Crystal record: Ga5N4P (Imm2)

Ga5N4P was derived from Al5N4As (Imm2; itself made from AlN by substitution) by replacing Al by Ga, then replacing As by P.

How was it computed?
Our DFT code relaxed the cell in r2SCAN, with our DFT code's soft PAW datasets, plane waves to 500 eV, Gaussian smearing of 0.1 eV. A copy was also relaxed with the hybrid HSE06 (our DFT code) and PBEsol (our DFT code).

Computing times, on virtual CPUs of a shared AMD EPYC server
Method | k-points | One run
r2SCAN (our DFT code) | 9×9×9 | 2.3 min on 1 CPU
PBEsol (our DFT code) | 9×9×9 | 97 s on 1 CPU
r2SCAN+SOC (our DFT code) | 9×9×9 | 92 s on 4 CPUs
TASK (VASP) | 9×9×9 | not given
HSE06 (our DFT code) | 9×9×9 | 79 s on 12 CPUs
One run is the wall time to compute the 10-atom cell from scratch, at fixed geometry with those k-points, plus any analysis of its bands, orbitals and charges, which differs between methods.

The formation energy's elemental references include orthorhombic P.

Where are the atoms?
Orthorhombic, Imm2 (No. 44), with a = 3.311 Å, b = 16.684 Å, c = 4.649 Å
N 4d (0, 0.3913, 0.749), 4d (0, 0.2061, 0.754)
Ga 4d (0, 0.1151, 0.017), 4d (0, 0.2997, 0.015), 2b (1/2, 0, 0.427)
P 2a (0, 0, 0.751)

What does the calculation predict?
Band gap (eV): r2SCAN gives 0.13, HSE06 gives 0.63, PBEsol gives 0.00
Formation energy (eV/atom): r2SCAN gives −0.480, HSE06 gives −0.397, PBEsol gives −0.419
Volume per atom (Å³): r2SCAN gives 12.84, HSE06 gives 12.85, PBEsol gives 12.82
Bulk modulus (GPa): PBEsol gives 154

The r2SCAN gap is so narrow that the bands may be crossed or inverted. The tight-binding model GFN1-xTB disagrees on the volume per atom, giving 14.73 Å³.

What is known of its stability?
At 0 K, r2SCAN finds no imaginary vibration at the zone centre.